Relaxed structures: Al2SnWO8

One point defect at a time was put into Al2SnWO8: Al vacancy (site 2 of 2); Al interstitial. The perfect cell has 36 atoms. Its lattice was held, and the atoms relaxed.

Al2SnWO8 (Cm), relaxed in PBEsol:
{"group": "Cm", "cell": {"a": 12.209, "b": 3.785, "c": 6.472, "beta": 107.74}, "sites": [["Al", "2a", 0.2017, 0, 0.8193], ["Al", "2a", 0.3005, 0.5, 0.179], ["O", "2a", 0.065, 0, 0.8825], ["O", "2a", 0.1334, 0.5, 0.208], ["O", "2a", 0.1409, 0, 0.5106], ["O", "2a", 0.2344, 0.5, 0.8664], ["O", "2a", 0.2571, 0, 0.1482], ["O", "2a", 0.3545, 0, 0.8104], ["O", "2a", 0.3636, 0.5, 0.4543], ["O", "2a", 0.4505, 0.5, 0.1417], ["Sn", "2a", 0.3927, 0.5, 0.7578], ["W", "2a", 0.1058, 0, 0.2218]]}

A neutral Al vacancy (site 2 of 2) in Al2SnWO8 (Cm), 36-atom cell, spin-polarized, relaxed in PBEsol:
35
Lattice="1.9748 -3.7847 -6.1629 -4.1297 1.8923 -6.1659 6.1045 5.677 0.003" pbc="T T T"
Sn -1.26 -1.916 -10.892
O -0.736 0.026 -10.917
O 1.372 0.021 -9.255
O 1.283 3.784 -9.3
O 4.621 3.672 -8.967
W 1.09 -0.008 -7.464
O 0.698 1.906 -7.453
W 1.129 3.781 -7.528
O 0.708 -1.889 -7.406
O -0.912 0.003 -7.341
Al 4.777 -0.01 -7.228
Al -1.322 1.869 -7.224
O -0.89 3.813 -7.17
Al 4.794 3.818 -7.22
O 5.221 1.856 -7.094
O 2.88 3.715 -7.083
O 2.911 -0.03 -7.024
O 0.932 0.053 -5.535
O 7.062 1.935 -5.357
O -1.232 2.054 -5.381
O 4.865 3.65 -5.382
O 0.963 3.73 -5.433
O 4.974 -0.014 -5.316
O 3.055 5.675 -5.26
Al 5.291 1.851 -4.994
Al -0.792 3.825 -4.923
O 3.373 1.867 -4.84
Sn 2.739 0 -4.748
Sn 2.873 3.809 -4.724
O -0.734 -0.014 -3.089
O 2.564 0.022 -2.813
O 2.675 3.853 -2.807
W 5.259 5.675 -1.383
O 4.927 3.765 -1.22
O 0.907 0.083 -0.878

A neutral Al interstitial in Al2SnWO8 (Cm), 36-atom cell, spin-polarized, relaxed in PBEsol:
37
Lattice="1.9748 -3.7847 -6.1629 -4.1297 1.8923 -6.1659 6.1045 5.677 0.003" pbc="T T T"
O -0.737 0.047 -11.136
Sn -1.278 -1.863 -10.931
O 1.278 0.012 -9.294
O 1.291 3.683 -9.345
O 4.545 3.75 -9.053
W 1.128 3.74 -7.577
W 1.162 -0.044 -7.502
O 0.724 -1.9 -7.447
O 0.702 1.812 -7.411
Al 4.788 3.726 -7.359
Al 4.761 -0.021 -7.294
Al -1.283 1.799 -7.338
O 5.222 1.8 -7.156
O -0.866 -0.051 -7.078
O 2.926 -0.059 -7.067
O -0.87 3.774 -7.148
O 2.93 3.622 -7.024
O 7.062 1.834 -5.495
O 1.089 -0.029 -5.373
O 4.942 -0.027 -5.388
O -1.107 1.886 -5.361
O 4.981 3.689 -5.369
O 0.957 3.762 -5.447
Al -0.767 -0.031 -5.09
Al -0.848 3.784 -5.056
Al 5.246 1.8 -5.048
O 3.443 5.679 -5.019
O 3.263 1.745 -4.9
Sn 2.906 3.784 -4.874
Al 2.934 -0.123 -4.829
O -0.72 -0.056 -3.183
Sn 1.439 1.695 -3.241
O 2.702 0.021 -2.993
O 2.698 3.578 -2.905
W 5.241 5.595 -1.384
O 5.166 3.721 -1.306
O 0.98 0.098 -0.948
